Magnetic moments of CoBi2VO6 (C2/c)

The starting structure is that of CoBi2MnO6 (C2), with Mn replaced by V.

VASP relaxed the atoms and the lattice in PBE+U, with PBE PAW potentials (O, V_pv, Co, Bi), a 520 eV cutoff, Gaussian smearing of 0.05 eV, U = 3.25 eV on V d, U = 3.32 eV on Co d and 5×5×3 k-points along the computed cell's own vectors. r2SCAN was run once at that geometry, with no U, from the same starting spins. The spins are collinear and spin–orbit coupling is left out, so no moment has an orbital part. An atom's moment is the part within a sphere round it, so the atoms' moments needn't add up to the cell's. In a test, such moments on V to Ni lay typically 0.2 to 0.4 μB from measured ordered moments. In a test, a search of spin orders like the one below ended with antiparallel spins for three in four known antiferromagnets, and with parallel ones for seven in eight ferromagnets.

Computing times, on virtual CPUs of a shared server
Method | k-points | Work | Runs | Total CPU time
PBE+U (VASP) | 5×5×3 | 1 cell of 20 atoms, relaxed | 12 | 16 h
r2SCAN (VASP) | 5×5×3 | 1 cell of 20 atoms, fixed geometry | 1 | 71 min
A total includes any relaxation, mostly from another method's geometry, and further runs for band edges, spin states, other properties or references, whose cells and meshes can differ.

The PBE+U formation energy is against the pure elements, each relaxed by the same method but with no U on V or Co. It includes the fitted corrections of Wang et al. (2021) that the Materials Project uses: −0.687 eV for each O, −1.700 eV for each V and −1.638 eV for each Co. In a test on known compounds, such values lay typically 0.05 eV per atom from measured enthalpies, and over 0.18 in one case of ten. It doesn't show whether the crystal is stable against other compounds.

The crystal is monoclinic, C2/c (No. 15), with a = 9.716 Å, b = 5.562 Å, c = 9.897 Å, β = 109.1°. These and the sites are of the conventional cell, and the computed one has 20 atoms.

Element | Site | Position | Spin moment in PBE+U (μB) | Spin moment in r2SCAN (μB)
O | 8f | 0.3384, 0.4412, 0.1057 | 0.03 | 0.04
O | 8f | 0.1518, 0.4386, 0.3403 | −0.01 | −0.01
O | 8f | 0.0883, 0.6806, 0.0821 | 0.02 | 0.04
V | 4d | 1/4, 3/4, 0 | 1.09 | 1.06
Co | 4e | 0, 0.7263, 1/4 | 2.71 | 2.66
Bi | 8f | 0.1307, 0.2761, 0.1158 | 0.02 | 0.02

Net spin moment of the 20-atom cell: PBE+U gives 8.00 μB, r2SCAN gives 8.01 μB
Formation energy: PBE+U gives −1.825 eV/atom
Volume: PBE+U gives 12.64 Å³ per atom

In PBE+U the state given has parallel spins, and a gap at the computed k-points. Its spins started with sizes of 3 μB on V and 4 μB on Co. The crystal was first relaxed from a start with parallel spins, and two other patterns of signs were then tried at that geometry. The first state is the one given. The nearest other had antiparallel spins that don't cancel, with a net moment of 6.00 μB for this cell, and lay 6 meV per atom of Co or V above it. So small a difference leaves the true order open. The relaxation kept the symmetry of the atoms and their starting spins. Any distortions of under 0.02 Å were then averaged out. The crystal started in the space group C2 and ended in C2/c.